Monoclinic BaAgIBr2 from first principles

BaAgIBr2 was built from BaAgI3 (C2/m) by replacing 66.7% of the I by Br in an ordered pattern.

The geometry is from r2SCAN (our DFT code, 500 eV cutoff) under symmetry constraints. Single-point runs followed with the hybrid HSE06 (our DFT code). Values from PBEsol (our DFT code) follow a separate relaxation.

Computing times, on virtual CPUs of a shared AMD EPYC server
Method | k-points | One run
r2SCAN (our DFT code) | 3×3×5 | 63 s on 1 CPU
PBEsol (our DFT code) | 3×3×5 | 35 s on 1 CPU
r2SCAN+D4 (our DFT code) | 3×3×5 | 34 s on 1 CPU
HLE17 (VASP) | 3×3×5 | not given
HISS (our DFT code) | 2×2×3 | 79 s on 1 CPU
HSE06 (our DFT code) | 2×2×3 | 62 s on 1 CPU
One run is the wall time to compute the 10-atom cell from scratch, at fixed geometry with those k-points, plus any analysis of its bands, orbitals and charges, which differs between methods.

Spin-orbit coupling is left out of the properties listed below, though the crystal holds I. The formation energy's elemental references include the Br2 molecule and the I2 molecule.

Property | r2SCAN | HSE06 | PBEsol
Band gap (eV) | 3.17 | 3.80 | 2.52
Formation energy (eV/atom) | −1.668 | n/a | −1.476
Volume per atom (Å³) | 36.91 | n/a | 34.78
Mean static permittivity | 8.1 | n/a | 8.2
Bulk modulus (GPa) | n/a | n/a | 24
Harmonic-mean electron mass (m_e) | 0.352 | n/a | 0.301

In r2SCAN the gap is direct; the valence edge is mainly Br p, I p and Ag d.

At 0 K, r2SCAN finds no imaginary vibration at the zone centre. Its r2SCAN energy of mixing from BaAgI3 and BaAgBr3 in the C2/m structure is +17 meV/atom.

data_BaAgIBr2
_symmetry_space_group_name_H-M 'C2/m'
_symmetry_Int_Tables_number 12
_cell_length_a 14.978
_cell_length_b 10.031
_cell_length_c 4.919
_cell_angle_alpha 90
_cell_angle_beta 92.55
_cell_angle_gamma 90
loop_
_atom_site_label
_atom_site_fract_x
_atom_site_fract_y
_atom_site_fract_z
Ag1 0 0.1949 0
I1 0.1067 0 0.73
Br1 0.1478 0.3094 0.2375
Ba1 0.2707 0 0.2483

Ba has 6 Br at 3.33 to 3.61 and 2 I at 3.46 to 3.49 Å; Ag has 2 Br at 2.71 and 2 I at 2.89 Å.